Relaxed structures: MnNiCu2

One point defect at a time was put into MnNiCu2: Ni-on-Mn antisite; Cu-on-Ni antisite; Cu vacancy (site 2 of 2). The perfect cell has 32 atoms. Its lattice was held, and the atoms relaxed.

MnNiCu2 (I-4m2), spin-polarized, relaxed in PBEsol:
{"group": "I-4m2", "cell": {"a": 3.577, "c": 7.131}, "sites": [["Cu", "2b", 0, 0, 0.5], ["Cu", "2d", 0, 0.5, 0.75], ["Mn", "2a", 0, 0, 0], ["Ni", "2c", 0, 0.5, 0.25]]}

A neutral Ni-on-Mn antisite in MnNiCu2 (I-4m2), 32-atom cell, spin-polarized, relaxed in PBEsol:
{"group": "I-4m2", "cell": {"a": 7.153, "c": 14.262}, "sites": [["Cu", "2c", 0, 0.5, 0.25], ["Cu", "2d", 0, 0.5, 0.75], ["Cu", "4e", 0, 0, 0.2509], ["Cu", "8g", 0.2472, 0.2472, 0], ["Cu", "8i", 0, 0.2461, 0.8757], ["Cu", "8i", 0, 0.2506, 0.3756], ["Mn", "2b", 0, 0, 0.5], ["Mn", "4f", 0, 0.5, 0.5005], ["Mn", "8h", 0.2494, 0.2506, 0.25], ["Ni", "2a", 0, 0, 0], ["Ni", "8i", 0, 0.247, 0.125], ["Ni", "8i", 0, 0.2507, 0.6248]]}

A neutral Ni-on-Mn antisite in MnNiCu2 (I-4m2), 32-atom cell, spin-polarized, relaxed in r2SCAN:
{"group": "I-4m2", "cell": {"a": 7.268, "c": 14.285}, "sites": [["Cu", "2c", 0, 0.5, 0.25], ["Cu", "2d", 0, 0.5, 0.75], ["Cu", "4e", 0, 0, 0.2518], ["Cu", "8g", 0.2463, 0.2463, 0], ["Cu", "8i", 0, 0.2454, 0.876], ["Cu", "8i", 0, 0.2513, 0.3757], ["Mn", "2b", 0, 0, 0.5], ["Mn", "4f", 0, 0.5, 0.5003], ["Mn", "8h", 0.2492, 0.2508, 0.25], ["Ni", "2a", 0, 0, 0], ["Ni", "8i", 0, 0.2443, 0.1239], ["Ni", "8i", 0, 0.2513, 0.6247]]}

A neutral Cu-on-Ni antisite in MnNiCu2 (I-4m2), 32-atom cell, spin-polarized, relaxed in PBEsol:
{"group": "I-4m2", "cell": {"a": 7.153, "c": 14.262}, "sites": [["Cu", "2a", 0, 0, 0], ["Cu", "2c", 0, 0.5, 0.25], ["Cu", "2d", 0, 0.5, 0.75], ["Cu", "4e", 0, 0, 0.2498], ["Cu", "8g", 0.2495, 0.2495, 0.5], ["Cu", "8i", 0, 0.2489, 0.6251], ["Cu", "8i", 0, 0.2494, 0.1253], ["Mn", "8i", 0, 0.2505, 0.3748], ["Mn", "8i", 0, 0.2532, 0.8736], ["Ni", "2b", 0, 0, 0.5], ["Ni", "4f", 0, 0.5, 0.0001], ["Ni", "8h", 0.2498, 0.2502, 0.25]]}

A neutral Cu-on-Ni antisite in MnNiCu2 (I-4m2), 32-atom cell, spin-polarized, relaxed in r2SCAN:
{"group": "I-4m2", "cell": {"a": 7.268, "c": 14.285}, "sites": [["Cu", "2a", 0, 0, 0], ["Cu", "2c", 0, 0.5, 0.25], ["Cu", "2d", 0, 0.5, 0.75], ["Cu", "4e", 0, 0, 0.2499], ["Cu", "8g", 0.2496, 0.2496, 0.5], ["Cu", "8i", 0, 0.2492, 0.625], ["Cu", "8i", 0, 0.2497, 0.1255], ["Mn", "8i", 0, 0.2503, 0.3748], ["Mn", "8i", 0, 0.253, 0.8735], ["Ni", "2b", 0, 0, 0.5], ["Ni", "4f", 0, 0.5, 0.0002], ["Ni", "8h", 0.2499, 0.2501, 0.25]]}

A neutral Cu vacancy (site 2 of 2) in MnNiCu2 (I-4m2), 32-atom cell, spin-polarized, relaxed in PBEsol:
{"group": "I-4m2", "cell": {"a": 7.153, "c": 14.262}, "sites": [["Cu", "2c", 0, 0.5, 0.25], ["Cu", "4e", 0, 0, 0.2506], ["Cu", "8g", 0.2489, 0.2489, 0], ["Cu", "8i", 0, 0.2477, 0.1247], ["Cu", "8i", 0, 0.2492, 0.6266], ["Mn", "8i", 0, 0.251, 0.3754], ["Mn", "8i", 0, 0.2574, 0.8703], ["Ni", "2a", 0, 0, 0], ["Ni", "2b", 0, 0, 0.5], ["Ni", "4f", 0, 0.5, 0.5016], ["Ni", "8h", 0.2487, 0.2512, 0.25]]}

A neutral Cu vacancy (site 2 of 2) in MnNiCu2 (I-4m2), 32-atom cell, spin-polarized, relaxed in r2SCAN:
{"group": "I-4m2", "cell": {"a": 7.268, "c": 14.285}, "sites": [["Cu", "2d", 0, 0.5, 0.75], ["Cu", "4e", 0, 0, 0.2495], ["Cu", "8g", 0.2482, 0.2482, 0.5], ["Cu", "8i", 0, 0.2468, 0.6245], ["Cu", "8i", 0, 0.2476, 0.1264], ["Mn", "8i", 0, 0.2516, 0.8759], ["Mn", "8i", 0, 0.2591, 0.3694], ["Ni", "2a", 0, 0, 0], ["Ni", "2b", 0, 0, 0.5], ["Ni", "4f", 0, 0.5, 0.0017], ["Ni", "8h", 0.2466, 0.2534, 0.75]]}
